Computed properties of Zn5SSe2Te2 (I4mm)

This crystal was modelled from Pb5SSe2Te2 (I4mm; itself made from PbSe by substitution) by replacing Pb by Zn.

Structure relaxed by r2SCAN in our DFT code. Relaxed separately: PBEsol (Quantum ESPRESSO) and LDA+SOC (our DFT code).

Computing times, on virtual CPUs of a shared AMD EPYC server
Method | k-points | One run
r2SCAN (our DFT code) | 8×8×8 | 2.3 min on 1 CPU
r2SCAN (VASP) | 8×8×8 | not given
PBEsol (Quantum ESPRESSO) | 8×8×8 | not given
LDA+SOC (our DFT code) | 8×8×8 | 1.8 min on 6 CPUs
SCAN (VASP) | 8×8×8 | not given
v2-sregTM (VASP) | 8×8×8 | not given
HSE12 (our DFT code) | 5×5×5 | 1.7 min on 4 CPUs
HSE06 (our DFT code) | 8×8×8 | 80 s on 16 CPUs
One run is the wall time to compute the 10-atom cell from scratch, at fixed geometry with those k-points, plus any analysis of its bands, orbitals and charges, which differs between methods.

A machine-learned potential finds that this structure, once disturbed, distorts and gains at least 177 meV per atom. The formation energy's elemental references include the S8 molecule. The density of states is a broadened average over interpolated bands, and can be 20% or more from the value at the Fermi level itself.

The crystal is tetragonal (I4mm). Its primitive cell in JSON:
{"lattice_angstrom": [[0.0, -3.6873, 0.0], [-3.6873, 0.0, 0.0], [1.8437, -1.8437, -15.8704]], "species": ["S", "Se", "Se", "Te", "Te", "Zn", "Zn", "Zn", "Zn", "Zn"], "fractional": [[0.7072, 0.2928, 0.5856], [0.9095, 0.0905, 0.181], [0.1151, 0.8849, 0.7699], [0.3073, 0.6927, 0.3854], [0.5135, 0.4865, 0.973], [0.9863, 0.0137, 0.0275], [0.3917, 0.6083, 0.2166], [0.7797, 0.2203, 0.4405], [0.1917, 0.8083, 0.6166], [0.598, 0.402, 0.804]]}

Method | Formation energy (eV/atom) | Volume per atom (Å³) | Density of states at E_F (states/eV per atom)
r2SCAN | −0.446 | 21.58 | 0.15
PBEsol | −0.329 | 20.85 | 0.16
LDA+SOC | −0.333 | 20.22 | 0.17

It has no band gap in r2SCAN, and the states at the Fermi level are mainly Te p and Zn s. It has none in HSE06 either.